Relaxed structures: ZrSi3O8

Films of ZrSi3O8 were cut with (010) or (100) faces. Each has the bulk's composition, and bare surfaces. Indices refer to the conventional cell of the ordered crystal (Cmmm). The in-plane lattice was held at the bulk's, and all atoms relaxed.

The (010) surface of ZrSi3O8 (Cmmm), 9.5 Å film, relaxed in PBEsol (Quantum ESPRESSO):
36
Lattice="5.719 0 0 0 6.0251 0 0 0 21.765" pbc="T T F"
O 0 0 6.614
O 2.859 0 6.599
Si 1.374 0 7.618
Si 4.345 0 7.618
O 1.228 1.837 7.695
O 4.491 1.837 7.695
Zr 2.859 3.013 7.696
O 1.228 4.189 7.695
O 4.491 4.189 7.695
Si 0 3.013 8.034
O 2.859 0 8.83
O 0 0 9.049
O 0 3.013 9.709
O 2.859 3.013 9.745
Si 0 0 10.883
Zr 2.859 0 10.883
O 1.283 1.277 10.883
O 4.436 1.277 10.883
Si 1.395 3.013 10.883
Si 4.324 3.013 10.883
O 1.283 4.748 10.883
O 4.436 4.748 10.883
O 2.859 3.013 12.02
O 0 3.013 12.056
O 0 0 12.716
O 2.859 0 12.935
Si 0 3.013 13.731
Si 1.374 0 14.147
Si 4.345 0 14.147
O 1.228 1.837 14.07
O 4.491 1.837 14.07
Zr 2.859 3.013 14.069
O 1.228 4.189 14.07
O 4.491 4.189 14.07
O 0 0 15.151
O 2.859 0 15.166

The (100) surface of ZrSi3O8 (Cmmm), 9.1 Å film, relaxed in PBEsol (Quantum ESPRESSO):
36
Lattice="5.719 0 0 0 6.3009 0 0 0 21.5219" pbc="T T F"
O 1.204 3.15 6.522
O 4.515 3.15 6.522
Zr 2.859 3.15 7.463
O 0 1.127 7.568
O 0 5.174 7.568
O 2.859 1.068 7.672
Si 0 3.15 7.699
O 2.859 5.233 7.672
Si 1.378 0 7.86
Si 4.341 0 7.86
O 1.282 3.15 8.988
O 4.437 3.15 8.988
O 1.248 0 9.531
O 4.471 0 9.531
Si 0 0 10.761
Zr 2.859 0 10.761
O 0 1.875 10.761
O 2.859 2.028 10.761
Si 1.374 3.15 10.761
Si 4.345 3.15 10.761
O 2.859 4.273 10.761
O 0 4.426 10.761
O 1.248 0 11.991
O 4.471 0 11.991
O 1.282 3.15 12.534
O 4.437 3.15 12.534
Si 1.378 0 13.662
Si 4.341 0 13.662
O 2.859 1.068 13.85
Si 0 3.15 13.823
O 2.859 5.233 13.85
O 0 1.127 13.954
O 0 5.174 13.954
Zr 2.859 3.15 14.059
O 1.204 3.15 15
O 4.515 3.15 15
